Relaxed structures: TiP

In TiP, a fraction x of the Ti atoms was replaced by Ta. Every composition used one cell of 8 atoms with 4 of these sites, and the atoms and the lattice relaxed.

TaTi3P4 (C2), relaxed in PBEsol (VASP):
{"group": "C2", "cell": {"a": 4.641, "b": 11.259, "c": 4.64, "beta": 90.1}, "sites": [["P", "2a", 0, 0.4148, 0], ["P", "2b", 0, 0.9144, 0.5], ["P", "4c", 0.2451, 0.1683, 0.7457], ["Ta", "2a", 0, 0.0022, 0], ["Ti", "2b", 0, 0.5035, 0.5], ["Ti", "4c", 0.2456, 0.7507, 0.7555]]}

TaTiP2 (Pc), relaxed in PBEsol (VASP):
{"group": "Pc", "cell": {"a": 4.664, "b": 4.662, "c": 6.081, "beta": 112.5}, "sites": [["P", "2a", 0.0849, 0.3733, 0.1654], ["P", "2a", 0.5809, 0.1219, 0.6673], ["Ta", "2a", 0.5012, 0.3793, 0.9988], ["Ti", "2a", 0.9966, 0.1301, 0.4958]]}

Ta3TiP4 (C2), relaxed in PBEsol (VASP):
{"group": "C2", "cell": {"a": 4.674, "b": 11.252, "c": 4.673, "beta": 90.08}, "sites": [["P", "2a", 0, 0.0806, 0], ["P", "2b", 0, 0.5817, 0.5], ["P", "4c", 0.2493, 0.3342, 0.7483], ["Ta", "2a", 0, 0.4998, 0], ["Ta", "4c", 0.2493, 0.2485, 0.2468], ["Ti", "2b", 0, 0.9997, 0.5]]}
